Relaxed structures from a DFT study of Si on O's site in TiO2 (P42/mnm)

They can include metastable forms and reference structures, such as a clean host or a free molecule. Learned potentials proposed many of the starting structures, and made any amorphous part.

A periodic cell (O51SiTi26, charge +6), relaxed in HSE06:
78
Lattice="9.1927 0 -2.9531 0 4.5963 -8.8593 4.5963 9.1927 0" pbc="T T T"
O 10.06 8.226 -10.376
O 10.016 12.908 -10.352
O 8.328 5.406 -10.336
Ti 7.002 6.765 -10.345
O 8.346 10.11 -10.284
Ti 11.491 11.322 -10.293
O 1.395 5.902 -8.93
O 5.995 5.977 -8.876
O 7.807 7.744 -8.865
O 3.202 7.936 -8.886
Ti 9.28 9.002 -8.883
O 10.641 10.518 -8.866
O 12.369 12.319 -8.872
Ti 9.289 4.503 -8.812
Ti 4.925 9.218 -8.819
O 6.113 10.619 -8.827
O 7.818 12.465 -8.837
Ti 4.835 4.421 -8.69
Ti 4.561 13.529 -8.723
Ti 2.404 6.884 -7.524
O 3.766 5.491 -7.434
O 8.335 5.493 -7.421
Ti 6.866 6.885 -7.408
O 10.085 8.211 -7.356
O 12.938 10.013 -7.367
O 3.798 10.114 -7.381
O 8.356 10.091 -7.403
Ti 11.613 11.396 -7.384
O 5.509 12.806 -7.352
O 5.534 3.63 -7.309
O 5.535 8.286 -7.347
Ti 7.028 11.482 -7.335
Ti 9.025 4.635 -5.992
O 3.172 7.756 -5.963
Ti 9.155 9.236 -6.008
O 7.782 3.16 -5.908
Ti 4.516 4.692 -5.857
O 1.468 5.931 -5.949
O 6.061 5.982 -5.905
O 7.807 7.792 -5.924
Ti 4.636 9.301 -5.926
O 10.647 10.514 -5.881
O 6.077 10.584 -5.855
O 3.202 3.204 -5.836
O 10.734 5.659 -5.691
Ti 2.344 6.844 -4.603
O 5.522 3.699 -4.469
Ti 6.979 6.898 -4.506
Ti 11.485 6.961 -4.463
O 5.501 8.229 -4.467
O 10.069 8.201 -4.482
O 8.497 1.032 -4.414
Ti 2.383 2.242 -4.37
Ti 6.773 2.291 -4.449
O 9.929 3.456 -4.415
O 0.861 3.651 -4.391
O 3.797 5.542 -4.411
O 8.334 5.499 -4.422
O 8.342 10.094 -4.389
Ti 4.621 8.894 -3.057
Ti 9.346 9.049 -3.101
O 5.999 1.355 -2.955
Ti 4.949 4.641 -2.972
O 10.717 5.762 -3.048
O 3.146 7.75 -2.972
O 12.312 7.768 -2.958
O 1.391 1.318 -2.872
O 7.754 3.182 -2.949
O 3.232 3.325 -2.929
O 6.125 6.018 -2.94
O 7.804 7.884 -2.928
Ti 9.001 4.652 -2.843
Si 0.755 1.818 -1.47
O 5.573 3.709 -1.467
Ti 2.524 4.177 -1.539
O 3.817 5.509 -1.471
O 5.452 8.21 -1.466
Ti 6.994 7.043 -1.45

A periodic cell (O51SiTi26, charge +5, net moment 1 μB), relaxed in HSE06:
78
Lattice="9.1927 0 -2.9531 0 4.5963 -8.8593 4.5963 9.1927 0" pbc="T T T"
O 8.644 5.694 -10.602
O 9.953 7.966 -10.585
Ti 6.679 6.936 -10.296
O 8.337 10.067 -10.297
O 10.067 12.856 -10.338
Ti 11.473 11.449 -10.216
Ti 4.635 4.518 -8.861
O 6.036 5.94 -8.867
O 7.772 7.743 -8.868
O 3.194 7.753 -8.854
O 10.637 10.509 -8.861
O 6.01 10.594 -8.864
O 7.806 12.36 -8.861
O 12.355 12.387 -8.879
Ti 4.567 13.374 -8.854
Ti 9.382 4.685 -8.842
Ti 9.102 9.089 -8.783
Ti 4.633 9.264 -8.815
O 0.936 3.658 -7.352
O 5.483 3.682 -7.372
O 3.687 5.482 -7.403
O 8.33 5.452 -7.383
Ti 6.881 6.884 -7.361
O 10.071 8.245 -7.386
O 5.489 8.281 -7.374
O 8.315 10.031 -7.413
O 3.74 10.083 -7.373
Ti 6.976 11.474 -7.403
Ti 11.532 11.471 -7.411
Ti 11.495 6.92 -7.29
Ti 2.519 6.996 -7.271
O 12.958 10.115 -7.349
Ti 9.071 4.502 -5.981
O 3.219 3.18 -5.927
O 7.763 3.168 -5.9
Ti 4.585 4.612 -5.943
O 10.645 5.944 -5.889
O 1.482 5.997 -5.887
O 6.01 5.992 -5.905
O 7.78 7.774 -5.918
O 3.201 7.86 -5.862
Ti 9.207 9.138 -5.861
Ti 4.68 9.242 -5.902
O 10.634 10.532 -5.902
O 6.048 10.58 -5.909
Ti 2.35 2.268 -4.489
Ti 6.656 2.32 -4.46
O 0.904 3.703 -4.46
O 8.339 5.491 -4.487
Ti 6.876 6.924 -4.455
Ti 11.477 6.866 -4.495
O 5.464 3.692 -4.429
O 3.741 5.533 -4.439
O 5.515 8.32 -4.384
O 10.061 8.256 -4.418
O 8.328 10.08 -4.44
O 8.629 1.102 -4.187
O 9.945 3.385 -4.193
O 1.481 1.416 -2.965
Si 9.205 2.277 -2.963
O 7.781 3.173 -2.958
O 3.195 3.261 -2.991
Ti 4.592 4.758 -2.963
Ti 9.194 4.894 -2.97
O 6.042 5.978 -2.958
O 7.815 7.747 -2.958
Ti 4.723 9.317 -2.97
O 6.013 1.359 -2.949
O 10.637 5.954 -2.946
O 3.17 7.83 -2.895
O 12.334 7.756 -2.938
Ti 9.185 9.136 -2.944
Ti 2.536 2.38 -1.581
O 3.693 0.879 -1.458
O 5.465 3.682 -1.485
O 3.726 5.5 -1.459
Ti 6.93 6.891 -1.488
O 5.533 8.265 -1.504

A periodic cell (O51SiTi26, charge +4), relaxed in HSE06:
78
Lattice="9.1927 0 -2.9531 0 4.5963 -8.8593 4.5963 9.1927 0" pbc="T T T"
Si 9.339 6.813 -11.285
O 8.452 5.66 -10.411
O 9.999 8.094 -10.413
Ti 6.65 6.907 -10.275
O 8.309 10.077 -10.328
Ti 11.483 11.456 -10.261
O 10.081 12.886 -10.344
Ti 4.593 4.534 -8.88
O 6.005 5.965 -8.855
O 3.174 7.742 -8.87
O 7.754 7.783 -8.866
O 6 10.608 -8.868
O 10.624 10.554 -8.876
O 7.815 12.358 -8.867
O 12.385 12.394 -8.889
Ti 9.335 4.615 -8.801
Ti 9.104 9.145 -8.79
Ti 4.641 9.264 -8.819
O 0.937 3.708 -7.397
O 5.51 3.675 -7.386
O 3.726 5.455 -7.392
O 8.336 5.478 -7.409
Ti 6.983 6.833 -7.363
O 5.472 8.294 -7.391
O 10.071 8.268 -7.398
O 3.716 10.08 -7.389
O 8.309 10.062 -7.399
O 12.927 10.11 -7.386
Ti 6.97 11.524 -7.384
Ti 11.52 11.503 -7.428
Ti 2.632 6.937 -7.28
Ti 11.458 6.869 -7.346
O 3.226 3.169 -5.913
O 7.799 3.158 -5.909
Ti 4.685 4.535 -5.883
Ti 9.165 4.456 -5.887
O 1.482 5.988 -5.926
O 6.013 5.995 -5.917
O 10.619 5.988 -5.911
O 7.787 7.784 -5.92
Ti 9.216 9.131 -5.877
Ti 4.691 9.215 -5.929
O 6.027 10.599 -5.921
O 10.616 10.563 -5.91
O 3.232 7.828 -5.845
Ti 2.341 2.213 -4.473
Ti 6.808 2.199 -4.471
O 8.289 5.5 -4.488
Ti 11.506 6.873 -4.508
Ti 6.814 6.964 -4.457
O 0.919 3.699 -4.446
O 5.541 3.691 -4.414
O 10.082 3.713 -4.399
O 3.738 5.48 -4.446
O 5.511 8.32 -4.424
O 10.082 8.287 -4.424
O 8.305 10.067 -4.438
O 12.926 10.054 -4.394
O 3.212 3.202 -2.975
Ti 4.591 4.711 -2.975
Ti 9.176 4.896 -3.033
O 6.014 6.002 -2.957
O 7.81 7.757 -2.964
O 12.37 7.751 -2.951
Ti 4.569 9.307 -2.967
O 1.415 1.44 -2.95
O 5.994 1.401 -2.949
O 7.983 3.073 -2.946
O 10.608 6.008 -2.949
O 3.19 7.787 -2.946
Ti 9.163 9.131 -2.94
Ti 2.417 2.395 -1.585
O 3.668 0.878 -1.454
O 5.485 3.711 -1.492
O 3.702 5.487 -1.478
Ti 6.92 6.863 -1.494
O 5.547 8.297 -1.507
Ti 4.584 8.849 -0.065

A periodic cell (O51SiTi26, charge +3, net moment 1 μB), relaxed in HSE06:
78
Lattice="9.1927 0 -2.9531 0 4.5963 -8.8593 4.5963 9.1927 0" pbc="T T T"
Si 9.342 6.807 -11.266
O 8.441 5.664 -10.398
O 10.004 8.093 -10.407
Ti 6.649 6.903 -10.269
O 8.313 10.07 -10.33
Ti 11.477 11.456 -10.266
O 10.09 12.884 -10.349
Ti 4.575 4.517 -8.89
O 6.008 5.967 -8.857
O 3.171 7.741 -8.874
O 7.758 7.787 -8.867
O 5.995 10.598 -8.886
O 10.622 10.554 -8.874
O 7.818 12.358 -8.881
O 12.394 12.391 -8.896
Ti 9.331 4.626 -8.805
Ti 9.102 9.15 -8.781
Ti 4.627 9.256 -8.837
O 0.929 3.72 -7.404
O 5.537 3.686 -7.398
O 3.741 5.466 -7.405
O 8.33 5.478 -7.409
Ti 6.961 6.847 -7.354
Ti 11.461 6.885 -7.357
O 5.464 8.276 -7.403
O 10.076 8.265 -7.401
O 3.7 10.068 -7.401
O 8.318 10.062 -7.396
O 12.93 10.114 -7.392
Ti 11.525 11.513 -7.43
Ti 2.642 6.936 -7.296
Ti 6.955 11.525 -7.325
O 3.267 3.213 -5.981
O 5.998 10.578 -5.996
O 7.805 3.156 -5.906
Ti 4.685 4.521 -5.888
Ti 9.165 4.474 -5.894
O 1.478 5.982 -5.929
O 6.019 6.009 -5.914
O 10.613 5.982 -5.914
O 7.792 7.789 -5.921
Ti 9.206 9.134 -5.863
Ti 4.705 9.242 -5.942
O 10.622 10.565 -5.916
O 3.225 7.818 -5.846
Ti 6.82 2.181 -4.469
O 3.742 5.483 -4.454
O 8.286 5.503 -4.487
Ti 11.503 6.872 -4.52
Ti 2.343 2.254 -4.446
O 0.909 3.704 -4.446
O 5.547 3.691 -4.416
O 10.083 3.727 -4.402
Ti 6.808 6.965 -4.439
O 5.512 8.328 -4.424
O 10.093 8.281 -4.427
O 12.903 10.038 -4.384
O 8.324 10.055 -4.44
Ti 4.591 4.703 -2.989
Ti 9.176 4.89 -3.037
O 6.022 6.008 -2.963
O 7.814 7.761 -2.964
Ti 4.592 9.321 -2.977
O 1.376 1.407 -2.865
O 5.999 1.408 -2.948
O 7.997 3.071 -2.945
O 3.25 3.245 -2.929
O 10.603 6.002 -2.948
O 12.369 7.745 -2.949
O 3.185 7.777 -2.949
Ti 9.141 9.128 -2.944
Ti 2.402 2.395 -1.618
O 3.683 0.877 -1.458
O 5.499 3.721 -1.492
O 3.709 5.497 -1.48
Ti 6.912 6.846 -1.457
O 5.532 8.28 -1.502
Ti 4.577 8.85 -0.075

A periodic cell (O51SiTi26, charge +6), relaxed in DD-RSH-CAM:
78
Lattice="9.1927 0 -2.9531 0 4.5963 -8.8593 4.5963 9.1927 0" pbc="T T T"
O 10.055 8.235 -10.371
O 10.004 12.938 -10.35
O 8.323 5.397 -10.338
Ti 6.995 6.761 -10.343
O 8.337 10.1 -10.293
Ti 11.532 11.316 -10.285
O 1.374 5.914 -8.932
O 6.004 5.976 -8.87
O 7.811 7.737 -8.869
O 3.191 7.947 -8.882
Ti 9.27 9.021 -8.883
O 10.645 10.522 -8.87
O 12.377 12.306 -8.867
Ti 9.29 4.521 -8.814
Ti 4.918 9.217 -8.819
O 6.107 10.624 -8.827
O 7.824 12.447 -8.837
Ti 4.83 4.426 -8.691
Ti 4.56 13.529 -8.725
Ti 2.388 6.887 -7.523
O 3.763 5.485 -7.435
O 8.333 5.485 -7.412
Ti 6.881 6.887 -7.407
O 10.09 8.224 -7.366
O 5.55 8.296 -7.355
O 12.935 9.999 -7.373
O 3.807 10.107 -7.373
O 8.351 10.084 -7.396
Ti 11.604 11.383 -7.382
O 5.51 12.816 -7.351
O 5.537 3.636 -7.314
Ti 7.027 11.485 -7.338
Ti 9.026 4.618 -5.992
O 3.177 7.749 -5.974
Ti 9.163 9.23 -6.006
O 7.783 3.151 -5.909
Ti 4.532 4.69 -5.867
O 1.466 5.943 -5.95
O 6.06 5.991 -5.908
O 7.814 7.785 -5.921
Ti 4.67 9.296 -5.917
O 10.642 10.525 -5.879
O 6.078 10.59 -5.852
O 3.206 3.199 -5.837
O 10.727 5.646 -5.663
Ti 2.363 6.858 -4.611
O 5.524 3.708 -4.46
Ti 6.982 6.892 -4.502
Ti 11.465 6.951 -4.454
O 5.505 8.233 -4.458
O 10.08 8.211 -4.48
O 8.504 1.028 -4.415
Ti 2.386 2.255 -4.372
Ti 6.771 2.306 -4.446
O 9.929 3.449 -4.414
O 0.862 3.661 -4.397
O 3.795 5.54 -4.426
O 8.323 5.48 -4.422
O 8.34 10.088 -4.387
Ti 4.607 8.898 -3.053
Ti 9.344 9.05 -3.101
O 6.004 1.358 -2.962
Ti 4.931 4.652 -2.975
O 10.716 5.768 -3.043
O 3.151 7.732 -2.969
O 12.323 7.754 -2.959
O 1.37 1.326 -2.878
O 7.755 3.174 -2.948
O 3.223 3.338 -2.935
O 6.117 6.024 -2.943
O 7.814 7.865 -2.932
Ti 9.006 4.643 -2.845
Si 0.75 1.818 -1.474
O 5.575 3.725 -1.472
Ti 2.514 4.172 -1.537
O 3.807 5.495 -1.47
Ti 6.992 7.032 -1.453
O 5.455 8.216 -1.468

A periodic cell (O51SiTi26, charge +5, net moment 1 μB), relaxed in DD-RSH-CAM:
78
Lattice="9.1927 0 -2.9531 0 4.5963 -8.8593 4.5963 9.1927 0" pbc="T T T"
O 8.657 5.684 -10.611
O 9.954 7.947 -10.592
Ti 6.671 6.949 -10.295
O 8.345 10.056 -10.31
O 10.068 12.863 -10.335
Ti 11.467 11.456 -10.216
Ti 4.632 4.522 -8.859
O 6.026 5.959 -8.869
O 3.199 7.743 -8.855
O 7.763 7.752 -8.87
O 10.629 10.517 -8.857
O 6.009 10.599 -8.864
O 7.807 12.354 -8.862
O 12.35 12.37 -8.874
Ti 4.558 13.372 -8.859
Ti 9.402 4.683 -8.844
Ti 9.09 9.104 -8.776
Ti 4.627 9.27 -8.817
O 5.48 3.69 -7.374
O 3.698 5.486 -7.397
O 8.326 5.453 -7.396
Ti 6.866 6.9 -7.362
O 5.489 8.293 -7.372
O 10.068 8.254 -7.387
O 8.309 10.029 -7.408
O 3.737 10.082 -7.371
Ti 6.968 11.474 -7.399
Ti 11.532 11.462 -7.407
O 5.525 12.846 -7.359
Ti 11.497 6.929 -7.296
Ti 2.525 6.987 -7.275
O 12.962 10.11 -7.342
Ti 9.049 4.527 -5.998
O 3.215 3.18 -5.926
O 7.759 3.171 -5.9
Ti 4.589 4.612 -5.943
O 1.489 5.998 -5.891
O 6.012 5.997 -5.905
O 10.638 5.958 -5.895
O 7.783 7.768 -5.913
O 3.206 7.853 -5.868
Ti 9.21 9.133 -5.861
Ti 4.669 9.255 -5.898
O 10.625 10.543 -5.893
O 6.048 10.588 -5.907
Ti 2.356 2.271 -4.487
Ti 6.654 2.335 -4.463
O 0.902 3.714 -4.459
O 8.345 5.476 -4.474
Ti 6.879 6.923 -4.452
Ti 11.471 6.863 -4.5
O 5.464 3.699 -4.428
O 3.744 5.531 -4.437
O 5.523 8.328 -4.388
O 10.061 8.261 -4.417
O 8.327 10.076 -4.438
O 8.646 1.089 -4.179
O 9.947 3.359 -4.178
O 1.488 1.414 -2.965
Si 9.203 2.261 -2.961
O 7.788 3.152 -2.958
O 3.2 3.253 -2.986
Ti 4.59 4.757 -2.965
Ti 9.218 4.87 -2.97
O 6.04 5.982 -2.958
O 7.817 7.743 -2.956
Ti 4.747 9.308 -2.97
O 6.001 1.381 -2.95
O 10.631 5.956 -2.946
O 12.334 7.742 -2.94
O 3.166 7.818 -2.898
Ti 9.188 9.14 -2.943
Ti 2.536 2.372 -1.578
O 3.699 0.881 -1.465
O 5.464 3.695 -1.48
O 3.724 5.497 -1.463
Ti 6.935 6.886 -1.489
O 5.528 8.254 -1.5

A periodic cell (O51SiTi26, charge +4), relaxed in DD-RSH-CAM:
78
Lattice="9.1927 0 -2.9531 0 4.5963 -8.8593 4.5963 9.1927 0" pbc="T T T"
Si 9.324 6.813 -11.253
O 8.447 5.657 -10.408
O 9.995 8.089 -10.406
Ti 6.645 6.916 -10.271
O 8.317 10.076 -10.34
Ti 11.481 11.457 -10.26
O 10.078 12.889 -10.343
Ti 4.594 4.532 -8.881
O 6.002 5.976 -8.857
O 3.169 7.728 -8.865
O 7.75 7.786 -8.866
O 5.999 10.61 -8.872
O 10.619 10.559 -8.873
O 7.812 12.361 -8.867
O 12.384 12.387 -8.885
Ti 9.338 4.614 -8.807
Ti 9.095 9.156 -8.792
Ti 4.637 9.269 -8.819
O 0.92 3.706 -7.406
O 5.51 3.676 -7.388
O 3.74 5.453 -7.388
O 8.339 5.473 -7.412
Ti 6.98 6.832 -7.362
O 5.469 8.301 -7.39
O 10.062 8.276 -7.4
O 3.715 10.082 -7.389
O 8.307 10.062 -7.396
O 12.932 10.105 -7.379
Ti 6.958 11.522 -7.392
Ti 11.521 11.496 -7.423
Ti 2.642 6.915 -7.28
Ti 11.459 6.881 -7.349
O 3.221 3.165 -5.918
O 7.802 3.155 -5.907
Ti 4.687 4.531 -5.883
Ti 9.157 4.469 -5.895
O 1.484 5.989 -5.926
O 6.019 5.995 -5.914
O 10.621 5.995 -5.916
O 3.234 7.821 -5.853
O 7.786 7.78 -5.916
Ti 9.215 9.13 -5.876
Ti 4.682 9.223 -5.927
O 6.03 10.604 -5.922
O 10.617 10.566 -5.903
Ti 2.344 2.219 -4.475
Ti 6.822 2.199 -4.471
O 8.296 5.495 -4.474
Ti 11.5 6.869 -4.508
Ti 6.817 6.962 -4.454
O 0.912 3.705 -4.449
O 5.541 3.688 -4.417
O 10.089 3.722 -4.412
O 3.745 5.477 -4.443
O 5.511 8.324 -4.429
O 10.079 8.29 -4.424
O 12.923 10.041 -4.4
O 8.305 10.065 -4.436
O 3.214 3.202 -2.979
Ti 4.603 4.705 -2.977
Ti 9.195 4.88 -3.034
O 6.017 6.006 -2.956
O 12.367 7.742 -2.952
O 7.81 7.756 -2.962
Ti 4.587 9.3 -2.967
O 1.424 1.441 -2.948
O 5.997 1.415 -2.947
O 7.989 3.065 -2.938
O 10.603 6.008 -2.949
O 3.187 7.78 -2.947
Ti 9.164 9.138 -2.94
Ti 2.419 2.402 -1.591
O 3.678 0.885 -1.459
O 5.479 3.714 -1.484
O 3.706 5.485 -1.485
Ti 6.927 6.866 -1.494
O 5.534 8.287 -1.496
Ti 4.566 8.852 -0.073

A periodic cell (O51SiTi26, charge +3, net moment 1 μB), relaxed in DD-RSH-CAM:
78
Lattice="9.1927 0 -2.9531 0 4.5963 -8.8593 4.5963 9.1927 0" pbc="T T T"
Si 9.329 6.81 -11.239
O 8.439 5.666 -10.393
O 9.997 8.092 -10.403
Ti 6.645 6.915 -10.268
O 8.319 10.069 -10.338
Ti 11.476 11.455 -10.265
O 10.089 12.881 -10.348
Ti 4.586 4.516 -8.895
O 6.007 5.976 -8.86
O 3.169 7.733 -8.857
O 7.753 7.79 -8.866
O 6.001 10.602 -8.894
O 10.622 10.558 -8.87
O 7.815 12.361 -8.89
O 12.389 12.381 -8.892
Ti 9.328 4.623 -8.801
Ti 9.099 9.154 -8.783
Ti 4.631 9.266 -8.834
O 0.913 3.719 -7.407
O 5.535 3.686 -7.4
O 3.752 5.466 -7.405
O 8.324 5.481 -7.409
Ti 6.95 6.85 -7.356
Ti 11.465 6.897 -7.354
O 5.462 8.288 -7.402
O 10.072 8.266 -7.405
O 3.701 10.071 -7.401
O 8.317 10.06 -7.398
O 12.941 10.116 -7.385
Ti 11.524 11.506 -7.423
Ti 2.646 6.919 -7.281
Ti 6.948 11.522 -7.35
O 3.263 3.209 -6.01
O 6.001 10.579 -6.02
O 7.804 3.156 -5.903
Ti 4.674 4.511 -5.891
Ti 9.157 4.488 -5.9
O 1.479 5.978 -5.929
O 6.023 6.008 -5.913
O 10.614 5.987 -5.921
O 7.788 7.785 -5.922
Ti 9.206 9.131 -5.865
Ti 4.701 9.252 -5.936
O 10.623 10.567 -5.911
O 3.232 7.812 -5.849
Ti 6.828 2.181 -4.472
O 3.745 5.471 -4.452
O 8.29 5.501 -4.475
Ti 11.503 6.867 -4.525
Ti 2.343 2.261 -4.449
O 0.897 3.714 -4.444
O 5.539 3.686 -4.419
O 10.085 3.734 -4.412
Ti 6.809 6.961 -4.445
O 5.52 8.337 -4.426
O 10.093 8.277 -4.431
O 8.333 10.041 -4.44
O 12.899 10.027 -4.389
Ti 4.592 4.697 -2.987
Ti 9.193 4.878 -3.041
O 6.021 6.01 -2.966
O 12.361 7.733 -2.951
O 3.181 7.77 -2.955
O 7.811 7.763 -2.965
Ti 9.149 9.134 -2.952
Ti 4.618 9.324 -2.971
O 6.004 1.418 -2.946
O 7.999 3.063 -2.937
O 3.251 3.245 -2.906
O 10.601 6.007 -2.95
O 1.382 1.409 -2.835
Ti 2.411 2.406 -1.596
O 3.695 0.877 -1.464
O 5.494 3.724 -1.484
O 3.713 5.496 -1.48
Ti 6.922 6.852 -1.475
O 5.52 8.271 -1.493
Ti 4.558 8.848 -0.077

A periodic cell (O51SiTi26, charge +4), relaxed in r2SCAN:
78
Lattice="9.1927 0 -2.9531 0 4.5963 -8.8593 4.5963 9.1927 0" pbc="T T T"
Si 9.334 6.813 -11.277
O 8.443 5.664 -10.405
O 10.011 8.091 -10.412
Ti 6.664 6.903 -10.277
O 8.304 10.072 -10.325
Ti 11.485 11.466 -10.275
O 10.094 12.88 -10.346
Ti 4.594 4.538 -8.877
O 3.18 7.746 -8.869
O 7.763 7.788 -8.875
O 10.611 10.542 -8.87
O 5.984 10.607 -8.869
O 7.828 12.356 -8.876
O 12.4 12.41 -8.889
Ti 9.31 4.608 -8.815
O 6 5.955 -8.848
Ti 9.133 9.152 -8.801
Ti 4.626 9.252 -8.826
O 0.951 3.716 -7.403
O 5.517 3.666 -7.389
O 3.721 5.454 -7.39
O 8.331 5.484 -7.399
Ti 6.973 6.848 -7.368
O 5.477 8.277 -7.392
O 10.075 8.254 -7.391
O 3.704 10.089 -7.385
O 8.302 10.065 -7.397
O 12.923 10.122 -7.394
Ti 6.967 11.512 -7.392
Ti 11.519 11.496 -7.423
Ti 2.629 6.937 -7.273
Ti 11.459 6.864 -7.35
O 3.238 3.172 -5.912
O 7.809 3.159 -5.903
Ti 4.686 4.533 -5.883
Ti 9.179 4.477 -5.9
O 1.47 5.988 -5.944
O 6.003 5.99 -5.919
O 10.603 5.971 -5.905
O 7.792 7.793 -5.912
Ti 9.217 9.137 -5.879
Ti 4.681 9.221 -5.928
O 6.02 10.602 -5.93
O 10.611 10.553 -5.915
O 3.237 7.842 -5.829
Ti 2.337 2.229 -4.472
Ti 6.829 2.207 -4.472
O 0.931 3.695 -4.45
O 3.724 5.484 -4.454
O 8.272 5.501 -4.492
Ti 11.499 6.875 -4.495
Ti 6.824 6.952 -4.455
O 5.549 3.685 -4.403
O 10.087 3.699 -4.385
O 5.516 8.323 -4.42
O 10.092 8.277 -4.421
O 8.298 10.074 -4.433
O 12.921 10.061 -4.383
O 3.218 3.214 -2.978
Ti 4.588 4.694 -2.973
Ti 9.168 4.877 -3.03
O 6.003 5.998 -2.956
O 3.201 7.792 -2.95
O 7.828 7.75 -2.966
Ti 4.572 9.29 -2.974
O 1.402 1.436 -2.946
O 5.99 1.395 -2.947
O 7.983 3.081 -2.941
O 10.603 6 -2.946
O 12.374 7.757 -2.949
Ti 9.168 9.144 -2.938
Ti 2.398 2.392 -1.582
O 3.658 0.884 -1.453
O 5.484 3.709 -1.489
O 3.691 5.492 -1.474
Ti 6.922 6.861 -1.496
O 5.564 8.3 -1.518
Ti 4.597 8.872 -0.073
